Relaxed structures: HfZrO4

Shear strain was applied to HfZrO4 between [001] and [110]. The strain is the decrease of the right angle between them, in hundredths of a radian. Only the atoms relaxed in the strained cells.

HfZrO4 (P-4m2), relaxed in vdW-DF-cx (SIESTA):
{"group": "P-4m2", "cell": {"a": 3.59, "c": 5.186}, "sites": [["Hf", "1a", 0, 0, 0], ["O", "2g", 0, 0.5, 0.2007], ["O", "2g", 0, 0.5, 0.7038], ["Zr", "1c", 0.5, 0.5, 0.5]]}

HfZrO4 (P-4m2), +1.5% shear strain between [001] and [110], relaxed in r2SCAN (VASP):
{"group": "C2", "cell": {"a": 5.066, "b": 5.065, "c": 5.201, "beta": 90.86}, "sites": [["Hf", "2a", 0, 0.9945, 0], ["O", "4c", 0.2477, 0.7512, 0.3003], ["O", "4c", 0.2481, 0.2504, 0.1947], ["Zr", "2b", 0, 0.5022, 0.5]]}

HfZrO4 (P-4m2), +1.5% shear strain between [001] and [110], relaxed in vdW-DF-cx (SIESTA):
{"group": "C2", "cell": {"a": 5.077, "b": 5.077, "c": 5.186, "beta": 90.86}, "sites": [["Hf", "2a", 0, 0.9959, 0], ["O", "4c", 0.2488, 0.2506, 0.2007], ["O", "4c", 0.2489, 0.7503, 0.2962], ["Zr", "2b", 0, 0.5022, 0.5]]}

HfZrO4 (P-4m2), +3% shear strain between [001] and [110], relaxed in r2SCAN (VASP):
{"group": "C2", "cell": {"a": 5.066, "b": 5.065, "c": 5.201, "beta": 91.72}, "sites": [["Hf", "2a", 0, 0.9894, 0], ["O", "4c", 0.2459, 0.7522, 0.3007], ["O", "4c", 0.2466, 0.2507, 0.1944], ["Zr", "2b", 0, 0.5047, 0.5]]}

HfZrO4 (P-4m2), +3% shear strain between [001] and [110], relaxed in vdW-DF-cx (SIESTA):
{"group": "C2", "cell": {"a": 5.078, "b": 5.077, "c": 5.186, "beta": 91.72}, "sites": [["Hf", "2a", 0, 0.9919, 0], ["O", "4c", 0.248, 0.251, 0.2004], ["O", "4c", 0.2482, 0.7505, 0.2965], ["Zr", "2b", 0, 0.5052, 0.5]]}

HfZrO4 (P-4m2), +4.5% shear strain between [001] and [110], relaxed in r2SCAN (VASP):
{"group": "C2", "cell": {"a": 5.067, "b": 5.065, "c": 5.202, "beta": 92.58}, "sites": [["Hf", "2a", 0, 0.9853, 0], ["O", "4c", 0.245, 0.7528, 0.3013], ["O", "4c", 0.246, 0.2507, 0.1939], ["Zr", "2b", 0, 0.5078, 0.5]]}

HfZrO4 (P-4m2), +4.5% shear strain between [001] and [110], relaxed in vdW-DF-cx (SIESTA):
{"group": "C2", "cell": {"a": 5.078, "b": 5.077, "c": 5.187, "beta": 92.58}, "sites": [["Hf", "2a", 0, 0.9889, 0], ["O", "4c", 0.2477, 0.2513, 0.2], ["O", "4c", 0.2481, 0.7503, 0.297], ["Zr", "2b", 0, 0.5079, 0.5]]}
